Computed properties of La3ScIn4 (I4mm)

This crystal was derived from CaIn (I4/mmm) by replacing 75% of the Ca by La in an ordered pattern, then replacing Ca by Sc.

Structure relaxed by PBEsol in the program VASP. Relaxed separately: the machine-learned potential SevenNet-0.

Computing times, on virtual CPUs of a shared server
Method | k-points | One run
PBEsol (VASP) | 7×7×7 | 3 min on 8 CPUs
MS2 (VASP) | 7×7×7 | 5.5 min on 4 CPUs
SevenNet-0 | n/a | under 1 s on 1 CPU
One run is the wall time to compute the 8-atom cell from scratch, at fixed geometry with those k-points, plus any analysis of its bands, orbitals and charges, which differs between methods.

The density of states is a broadened average over interpolated bands, and can be 20% or more from the value at the Fermi level itself.

The crystal is tetragonal (I4mm). Its primitive cell in JSON:
{"lattice_angstrom": [[-3.5318, 3.5318, 4.4069], [3.5318, -3.5318, 4.4069], [3.5318, 3.5318, -4.4069]], "species": ["La", "La", "La", "Sc", "In", "In", "In", "In"], "fractional": [[0.7603, 0.2603, 0.5], [0.2603, 0.7603, 0.5], [0.6946, 0.6946, 0.0], [0.2757, 0.2757, 0.0], [0.7867, 0.7867, 0.5688], [0.7867, 0.2179, 0.0], [0.2179, 0.7867, 0.0], [0.2179, 0.2179, 0.4312]]}

Formation energy (eV/atom): PBEsol gives −0.489, SevenNet-0 gives −0.490
Volume per atom (Å³): PBEsol gives 27.49, SevenNet-0 gives 29.16
Bulk modulus (GPa): SevenNet-0 gives 48
Density of states at E_F (states/eV per atom): PBEsol gives 1.04

It has no band gap in PBEsol, and the states at the Fermi level are mainly La d and Sc d. PBE in the program GPAW has no result, as it didn't converge within the allowed steps.

At 0 K, SevenNet-0 finds no imaginary vibration in a supercell of 64 atoms.